Relaxed structures: FeMn

Films of FeMn with (101) faces were cut to different thicknesses. Each has the bulk's composition, and bare surfaces. Indices refer to the conventional cell of the ordered crystal (P4/mmm). On the cubic axes of the simpler crystal in which Fe and Mn aren't told apart, (101) is of the type {111}. The in-plane lattice was held at the bulk's, and all atoms relaxed.

FeMn (P4/mmm), relaxed in PBEsol (GPAW) (doubtful):
{"group": "P4/mmm", "cell": {"a": 2.434, "c": 3.444}, "sites": [["Fe", "1a", 0, 0, 0], ["Mn", "1d", 0.5, 0.5, 0.5]]}

The (101) surface of FeMn (P4/mmm), 4.0 Å film, relaxed in PBEsol (GPAW) (doubtful):
4
Lattice="4.2175 0 0 0 2.4338 0 0 0 14.9798" pbc="T T F"
Fe 2.82 0 6.575
Mn 0.702 1.217 6.596
Fe 1.398 0 8.405
Mn 3.516 1.217 8.384

The (101) surface of FeMn (P4/mmm), 7.9 Å film, relaxed in PBEsol (GPAW) (doubtful):
8
Lattice="4.2175 0 0 0 2.4338 0 0 0 18.9394" pbc="T T F"
Fe 2.822 0 6.551
Mn 0.705 1.217 6.575
Fe 1.387 0 8.436
Mn 3.527 1.217 8.409
Fe 0.019 0 10.504
Mn 2.097 1.217 10.53
Fe 2.803 0 12.389
Mn 0.701 1.217 12.364

The (101) surface of FeMn (P4/mmm), 11.9 Å film, relaxed in PBEsol (GPAW) (doubtful):
12
Lattice="4.2175 0 0 0 2.4338 0 0 0 22.899" pbc="T T F"
Fe 2.818 0 6.54
Mn 0.7 1.217 6.564
Fe 1.381 0 8.429
Mn 3.521 1.217 8.411
Fe 0.01 0 10.468
Mn 2.098 1.217 10.504
Fe 2.803 0 12.431
Mn 0.715 1.217 12.395
Fe 1.432 0 14.47
Mn 3.51 1.217 14.488
Mn 2.113 1.217 16.335
Fe 4.212 0 16.359

The (101) surface of FeMn (P4/mmm), 15.8 Å film, relaxed in PBEsol (GPAW) (doubtful):
16
Lattice="4.2175 0 0 0 2.4338 0 0 0 26.8586" pbc="T T F"
Fe 2.816 0 6.529
Mn 0.697 1.217 6.553
Fe 1.379 0 8.422
Mn 3.518 1.217 8.398
Fe 0.002 0 10.455
Mn 2.094 1.217 10.491
Fe 2.8 0 12.428
Mn 0.715 1.217 12.396
Fe 1.419 0 14.43
Mn 3.505 1.217 14.463
Fe 4.217 0 16.403
Mn 2.125 1.217 16.368
Fe 2.84 0 18.436
Mn 0.701 1.217 18.461
Fe 1.404 0 20.33
Mn 3.522 1.217 20.306
